Relaxed structures: Al8P3As4Sb

One point defect at a time was put into Al8P3As4Sb: As vacancy (site 3 of 4); Al-on-Sb antisite. The perfect cell has 64 atoms. Its lattice was held, and the atoms relaxed.

Al8P3As4Sb (Pm), relaxed in HSE06:
{"group": "Pm", "cell": {"a": 6.56, "b": 3.998, "c": 13.866, "beta": 90.01}, "sites": [["Al", "1a", 0.504, 0, 0.6682], ["Al", "1a", 0.5271, 0, 0.1657], ["Al", "1a", 0.9903, 0, 0.8334], ["Al", "1a", 0.9966, 0, 0.3442], ["Al", "1b", 0.49, 0.5, 0.9084], ["Al", "1b", 0.5016, 0.5, 0.4252], ["Al", "1b", 0.9886, 0.5, 0.5885], ["Al", "1b", 0.9985, 0.5, 0.0661], ["As", "1a", 0.1235, 0, 0.6687], ["As", "1a", 0.6241, 0, 0.3389], ["As", "1b", 0.1258, 0.5, 0.425], ["As", "1b", 0.6271, 0.5, 0.0747], ["P", "1a", 0.6207, 0, 0.832], ["P", "1b", 0.1221, 0.5, 0.9065], ["P", "1b", 0.6224, 0.5, 0.5883], ["Sb", "1a", 0.1298, 0, 0.1662]]}

A neutral As vacancy (site 3 of 4) in Al8P3As4Sb (Pm), 64-atom cell, spin-polarized, relaxed in HSE06:
63
Lattice="-6.5599 7.9966 0.0006 -6.5599 -7.9966 0.0006 6.5586 0 13.8652" pbc="T T T"
Al -6.534 -5.997 0.938
Al -6.569 1.999 0.921
As -9.005 -2.003 1.039
Al -6.562 -2.025 0.97
As -2.445 -1.995 1.039
As -9.008 1.999 1.04
As -2.419 1.999 1.026
Al -6.562 6.023 0.97
Al -3.113 -3.995 2.304
Al -9.673 -0.004 2.305
Sb -5.674 -0.001 2.307
Al -3.059 0.013 2.317
Sb -5.674 3.999 2.307
Al -3.059 3.985 2.317
Sb -5.727 -4.048 2.451
Sb 0.833 0.05 2.45
As -2.451 -3.98 4.688
As -9.011 -0.018 4.689
As -2.431 0.032 4.735
As -2.431 3.966 4.735
Al -6.576 -0.07 4.763
Al -6.576 4.068 4.763
Al -6.54 -4.323 5.005
Al 0.02 0.325 5.004
Al -3.343 -5.997 5.822
As -5.724 -2.125 5.89
Al -3.252 -1.997 5.905
As 0.836 -1.873 5.889
As -5.791 1.999 5.867
Al -3.349 1.999 5.897
Al -3.252 5.995 5.905
Al -0.145 1.999 7.85
P -2.508 -5.997 8.104
Al -6.663 1.999 8.142
P -2.522 1.999 8.138
Al -6.624 -2.005 8.155
P -2.469 -2.004 8.162
Al -0.064 -1.993 8.155
P -2.469 6.002 8.162
Al -3.268 -4.014 9.233
Al 3.292 0.016 9.232
As 0.79 0.069 9.168
As 0.79 3.929 9.168
As 0.803 -4.001 9.264
As -5.757 0.003 9.264
Al -3.259 -0.005 9.258
Al -3.259 4.004 9.258
P -2.501 -4.002 11.514
P -2.487 -0.001 11.526
Al -0.063 0.022 11.509
P 4.059 0.004 11.513
P -2.487 3.999 11.526
Al -0.063 3.977 11.509
Al -0.069 -3.997 11.551
Al -6.629 -0.001 11.552
P 0.805 -5.997 12.576
Al -3.345 -2.004 12.589
P 0.794 -1.998 12.58
Al 3.215 -1.995 12.588
Al -3.338 1.999 12.591
P 0.801 1.999 12.565
Al 3.216 1.999 12.589
P 0.794 5.996 12.58

A neutral As vacancy (site 3 of 4) in Al8P3As4Sb (Pm), 64-atom cell, spin-polarized, relaxed in PBEsol:
63
Lattice="-6.5486 7.9826 0.0011 -6.5486 -7.9826 0.0011 6.5463 0 13.8347" pbc="T T T"
Al -6.512 -5.987 0.938
Al -6.551 1.996 0.919
As -8.989 -2.005 1.033
Al -6.547 -2.018 0.963
As -2.44 -1.986 1.032
As -8.99 1.996 1.038
As -2.411 1.996 1.018
Al -6.547 6.01 0.963
Al -3.113 -3.983 2.291
Al -9.662 -0.008 2.292
Sb -5.645 -0.002 2.309
Al -3.022 0.019 2.33
Sb -5.645 3.993 2.309
Al -3.022 3.972 2.33
Sb -5.727 -4.035 2.467
Sb 0.822 0.044 2.466
As -2.471 -3.971 4.678
As -9.02 -0.02 4.679
As -2.373 0.045 4.739
As -2.373 3.946 4.739
Al -6.579 -0.07 4.752
Al -6.579 4.062 4.752
Al -6.455 -4.373 5.048
Al 0.093 0.382 5.047
Al -3.409 -5.987 5.777
As -5.785 1.996 5.844
As -5.711 -2.121 5.871
Al -3.241 -1.972 5.895
As 0.838 -1.87 5.87
Al -3.343 1.996 5.884
Al -3.241 5.963 5.895
Al -0.151 1.996 7.819
P -2.545 -5.987 8.053
Al -6.615 -2 8.136
P -2.468 -1.999 8.149
Al -0.066 -1.991 8.135
Al -6.68 1.996 8.107
P -2.524 1.996 8.126
P -2.468 5.99 8.149
As 0.781 0.073 9.147
As 0.781 3.918 9.147
Al -3.274 -4.007 9.207
As 0.791 -4.003 9.237
As -5.758 0.011 9.238
Al -3.262 -0.003 9.238
Al 3.275 0.016 9.206
Al -3.262 3.995 9.238
P -2.502 -3.999 11.484
Al -0.076 -3.993 11.525
Al -6.625 0.001 11.526
P -2.489 -0.002 11.504
Al -0.071 0.021 11.483
P 4.047 0.008 11.483
P -2.489 3.993 11.504
Al -0.071 3.971 11.483
P 0.803 -5.987 12.543
P 0.79 -1.995 12.544
P 0.796 1.996 12.532
P 0.79 5.986 12.544
Al -3.344 -2.004 12.556
Al 3.204 -1.987 12.555
Al -3.336 1.996 12.563
Al 3.203 1.996 12.558

A neutral As vacancy (site 3 of 4) in Al8P3As4Sb (Pm), 64-atom cell, spin-polarized, relaxed in r2SCAN:
63
Lattice="-6.567 7.9925 0.0008 -6.567 -7.9925 0.0008 6.5653 0 13.8489" pbc="T T T"
Al -6.545 -5.994 0.94
Al -6.58 1.998 0.919
As -9.013 -2.003 1.04
Al -6.573 -2.022 0.966
As -2.446 -1.993 1.039
As -9.015 1.998 1.041
As -2.421 1.998 1.028
Al -6.573 6.018 0.966
Al -3.117 -3.992 2.301
Al -9.684 -0.004 2.302
Sb -5.679 -0.001 2.305
Al -3.064 0.013 2.315
Sb -5.679 3.997 2.305
Al -3.064 3.983 2.315
Sb -5.731 -4.041 2.448
Sb 0.836 0.045 2.447
As -2.453 -3.976 4.682
As -9.02 -0.02 4.683
As -2.433 0.033 4.729
As -2.433 3.964 4.729
Al -6.587 -0.066 4.76
Al -6.587 4.062 4.76
Al -6.546 -4.312 5.003
Al 0.021 0.316 5.003
Al -3.343 -5.994 5.811
As -5.729 -2.116 5.883
Al -3.258 -1.994 5.896
As 0.838 -1.881 5.882
As -5.796 1.998 5.861
Al -3.355 1.998 5.888
Al -3.258 5.99 5.896
Al -0.146 1.998 7.84
P -2.511 -5.994 8.093
Al -6.631 -2.003 8.146
Al -0.064 -1.993 8.146
Al -6.671 1.998 8.132
P -2.526 1.998 8.13
P -2.471 -2.002 8.152
P -2.471 5.998 8.152
Al -3.276 -4.011 9.222
Al -3.267 -0.005 9.247
Al 3.291 0.015 9.221
As 0.791 0.069 9.158
As 0.791 3.927 9.158
Al -3.267 4.001 9.247
As 0.804 -4 9.252
As -5.763 0.003 9.252
P -2.502 -4 11.501
Al -0.069 -3.996 11.536
Al -6.636 0 11.537
P -2.489 -0.001 11.514
Al -0.063 0.022 11.494
P 4.065 0.004 11.5
P -2.489 3.997 11.514
Al -0.063 3.974 11.494
P 0.804 1.998 12.55
P 0.807 -5.994 12.563
Al -3.348 -2.003 12.577
P 0.796 -1.997 12.564
Al 3.219 -1.994 12.576
Al -3.342 1.998 12.58
Al 3.22 1.998 12.577
P 0.796 5.993 12.564

A neutral Al-on-Sb antisite in Al8P3As4Sb (Pm), 64-atom cell, relaxed in HSE06:
64
Lattice="-6.5599 7.9966 0.0006 -6.5599 -7.9966 0.0006 6.5586 0 13.8652" pbc="T T T"
Al -6.681 -6.431 0.775
Al -6.681 6.431 0.775
Al -6.505 -2.155 0.948
Al -6.505 2.155 0.948
As -8.929 -2.009 1.021
As -2.51 -1.986 1.049
As -8.929 2.009 1.021
As -2.51 1.986 1.049
Sb -5.717 -4.381 2.269
Al -3.1 -4.045 2.304
Al -9.615 0 2.275
Sb -5.753 0 2.296
Al -3.1 4.045 2.304
Sb -5.717 4.381 2.269
Al -3.154 0 2.351
Al 1.036 0 2.571
As -2.469 -4.001 4.699
As -9.006 0 4.708
As -2.5 0 4.738
As -2.469 4.001 4.699
Al -6.583 -4.072 4.758
Al -6.576 0 4.788
Al -0.056 0 4.81
Al -6.583 4.072 4.758
As -5.738 -2.043 5.839
As -5.738 2.043 5.839
Al -3.277 -6.009 5.898
Al -3.279 -2.01 5.907
Al -3.279 2.01 5.907
Al -3.277 6.009 5.898
As 0.818 -1.985 5.959
As 0.818 1.985 5.959
Al -6.642 -2.025 8.111
Al -6.642 2.025 8.111
P -2.481 -5.994 8.158
P -2.478 -2.006 8.168
Al -0.076 -2.002 8.209
P -2.478 2.006 8.168
Al -0.076 2.002 8.209
P -2.481 5.994 8.158
As -5.744 0 9.162
Al -3.258 -4 9.272
As 0.809 -4.014 9.29
Al -3.251 0 9.256
As 0.808 0 9.324
Al 3.304 0 9.263
Al -3.258 4 9.272
As 0.809 4.014 9.29
Al -6.604 0 11.434
P -2.493 -4.001 11.543
P -2.49 0 11.534
P 4.086 0 11.527
P -2.493 4.001 11.543
Al -0.074 -4.013 11.565
Al -0.071 0 11.605
Al -0.074 4.013 11.565
P 0.806 -6.04 12.52
P 0.806 6.04 12.52
Al -3.33 -1.994 12.606
P 0.806 -2.024 12.585
Al 3.207 -1.993 12.586
Al -3.33 1.994 12.606
P 0.806 2.024 12.585
Al 3.207 1.993 12.586

A neutral Al-on-Sb antisite in Al8P3As4Sb (Pm), 64-atom cell, relaxed in PBEsol:
64
Lattice="-6.5486 7.9826 0.0011 -6.5486 -7.9826 0.0011 6.5463 0 13.8347" pbc="T T T"
Al -6.671 -6.457 0.769
Al -6.671 6.457 0.769
Al -6.478 -2.168 0.946
Al -6.478 2.168 0.946
As -8.903 -2.011 1.012
As -2.508 -1.985 1.048
As -8.903 2.011 1.012
As -2.508 1.985 1.048
Sb -5.709 -4.404 2.26
Al -3.095 -4.039 2.302
Al -9.577 0 2.256
Sb -5.751 0 2.291
Al -3.151 0 2.347
Al -3.095 4.039 2.302
Sb -5.709 4.404 2.26
Al 1.049 0 2.571
Al -6.574 -4.069 4.743
As -2.469 -3.994 4.693
As -9.001 0 4.693
As -2.502 0 4.73
As -2.469 3.994 4.693
Al -6.574 4.069 4.743
Al -6.57 0 4.782
Al -0.063 0 4.802
As -5.729 -2.043 5.821
As -5.729 2.043 5.821
Al -3.276 -5.999 5.886
Al -3.275 -2.008 5.899
Al -3.275 2.008 5.899
Al -3.276 5.999 5.886
As 0.813 -1.98 5.951
As 0.813 1.98 5.951
P -2.48 -5.985 8.142
Al -6.635 -2.025 8.089
Al -6.635 2.025 8.089
P -2.48 5.985 8.142
P -2.475 -2.003 8.155
Al -0.079 -1.998 8.199
P -2.475 2.003 8.155
Al -0.079 1.998 8.199
As -5.733 0 9.128
Al -3.248 0 9.238
Al 3.299 0 9.247
Al -3.253 -3.994 9.254
As 0.808 -4.009 9.272
As 0.808 0 9.311
Al -3.253 3.994 9.254
As 0.808 4.009 9.272
Al -6.589 0 11.401
P -2.49 -3.994 11.521
Al -0.077 -4.006 11.543
P -2.489 0 11.513
P 4.085 0 11.507
P -2.49 3.994 11.521
Al -0.077 4.006 11.543
Al -0.077 0 11.588
P 0.806 -6.029 12.489
P 0.806 6.029 12.489
Al -3.329 -1.992 12.578
P 0.807 -2.02 12.552
Al 3.202 -1.988 12.558
Al -3.329 1.992 12.578
P 0.807 2.02 12.552
Al 3.202 1.988 12.558

A neutral Al-on-Sb antisite in Al8P3As4Sb (Pm), 64-atom cell, relaxed in r2SCAN:
64
Lattice="-6.567 7.9925 0.0008 -6.567 -7.9925 0.0008 6.5653 0 13.8489" pbc="T T T"
Al -6.683 -6.412 0.781
Al -6.683 6.412 0.781
Al -6.524 -2.143 0.943
Al -6.524 2.143 0.943
As -8.945 -2.006 1.024
As -2.507 -1.985 1.049
As -8.945 2.006 1.024
As -2.507 1.985 1.049
Sb -5.721 -4.358 2.27
Al -3.103 -4.039 2.301
Al -9.641 0 2.279
Sb -5.752 0 2.297
Al -3.153 0 2.349
Al -3.103 4.039 2.301
Sb -5.721 4.358 2.27
Al 1.021 0 2.555
As -2.47 -3.998 4.695
As -9.015 0 4.706
As -2.498 0 4.733
As -2.47 3.998 4.695
Al -6.593 -4.065 4.759
Al -6.588 0 4.786
Al -0.054 0 4.8
Al -6.593 4.065 4.759
As -5.743 -2.039 5.835
As -5.743 2.039 5.835
Al -3.283 -6.005 5.89
Al -3.285 -2.008 5.897
As 0.821 -1.985 5.949
Al -3.285 2.008 5.897
As 0.821 1.985 5.949
Al -3.283 6.005 5.89
P -2.481 -5.991 8.148
Al -6.647 -2.023 8.104
Al -6.647 2.023 8.104
P -2.481 5.991 8.148
P -2.479 -2.005 8.157
Al -0.076 -2 8.195
P -2.479 2.005 8.157
Al -0.076 2 8.195
As -5.748 0 9.154
Al -3.257 0 9.245
Al -3.264 -3.998 9.261
As 0.811 -4.01 9.276
As 0.81 0 9.308
Al 3.305 0 9.251
Al -3.264 3.998 9.261
As 0.811 4.01 9.276
Al -6.611 0 11.423
P -2.494 -3.999 11.53
Al -0.072 -4.01 11.547
P -2.49 0 11.521
P 4.09 0 11.513
P -2.494 3.999 11.53
Al -0.072 4.01 11.547
Al -0.069 0 11.585
P 0.808 -6.034 12.506
P 0.808 6.034 12.506
Al -3.334 -1.993 12.594
P 0.808 -2.021 12.569
Al 3.212 -1.992 12.575
Al -3.334 1.993 12.594
P 0.808 2.021 12.569
Al 3.212 1.992 12.575
